Relaxed structures: V6WPd

The Pd and W atoms of V6WPd were arranged in different patterns on the sites that they share. All patterns used one cell of 16 atoms with 4 of these sites, and the atoms and the lattice relaxed.

V6WPd (Fmmm), relaxed in r2SCAN:
{"group": "Fmmm", "cell": {"a": 6.0, "b": 6.004, "c": 12.135}, "sites": [["Pd", "4b", 0, 0, 0.5], ["V", "8i", 0, 0, 0.2473], ["V", "16j", 0.25, 0.25, 0.1303], ["W", "4a", 0, 0, 0]]}

V6WPd (Fmmm), relaxed in PBEsol:
{"group": "Fmmm", "cell": {"a": 5.961, "b": 5.966, "c": 12.055}, "sites": [["Pd", "4b", 0, 0, 0.5], ["V", "8i", 0, 0, 0.2474], ["V", "16j", 0.25, 0.25, 0.1307], ["W", "4a", 0, 0, 0]]}

V6WPd (Fmmm), relaxed in r2SCAN+rVV10:
{"group": "Fmmm", "cell": {"a": 5.984, "b": 5.988, "c": 12.103}, "sites": [["Pd", "4b", 0, 0, 0.5], ["V", "8i", 0, 0, 0.2474], ["V", "16j", 0.25, 0.25, 0.1303], ["W", "4a", 0, 0, 0]]}

V6WPd (Pmmm), relaxed in r2SCAN:
{"group": "Pmmm", "cell": {"a": 3.025, "b": 5.991, "c": 6.041}, "sites": [["Pd", "1g", 0, 0.5, 0.5], ["V", "1a", 0, 0, 0], ["V", "1e", 0, 0.5, 0], ["V", "4v", 0.5, 0.2442, 0.2387], ["W", "1c", 0, 0, 0.5]]}

V6WPd (Pmmm), relaxed in PBEsol:
{"group": "Pmmm", "cell": {"a": 3.004, "b": 5.953, "c": 6.002}, "sites": [["Pd", "1g", 0, 0.5, 0.5], ["V", "1a", 0, 0, 0], ["V", "1e", 0, 0.5, 0], ["V", "4v", 0.5, 0.2442, 0.2378], ["W", "1c", 0, 0, 0.5]]}

V6WPd (Pmmm), relaxed in r2SCAN+rVV10:
{"group": "Pmmm", "cell": {"a": 3.017, "b": 5.974, "c": 6.025}, "sites": [["Pd", "1g", 0, 0.5, 0.5], ["V", "1a", 0, 0, 0], ["V", "1e", 0, 0.5, 0], ["V", "4v", 0.5, 0.2444, 0.2387], ["W", "1c", 0, 0, 0.5]]}

V6WPd (Cmmm), relaxed in r2SCAN:
{"group": "Cmmm", "cell": {"a": 5.988, "b": 12.046, "c": 3.035}, "sites": [["Pd", "2b", 0, 0.5, 0], ["V", "4i", 0, 0.2522, 0], ["V", "8q", 0.2421, 0.1304, 0.5], ["W", "2a", 0, 0, 0]]}

V6WPd (Cmmm), relaxed in PBEsol:
{"group": "Cmmm", "cell": {"a": 5.946, "b": 11.965, "c": 3.016}, "sites": [["Pd", "2b", 0, 0.5, 0], ["V", "4i", 0, 0.2526, 0], ["V", "8q", 0.2421, 0.1308, 0.5], ["W", "2a", 0, 0, 0]]}

V6WPd (Cmmm), relaxed in r2SCAN+rVV10:
{"group": "Cmmm", "cell": {"a": 5.971, "b": 12.014, "c": 3.028}, "sites": [["Pd", "2b", 0, 0.5, 0], ["V", "4i", 0, 0.2523, 0], ["V", "8q", 0.2424, 0.1304, 0.5], ["W", "2a", 0, 0, 0]]}
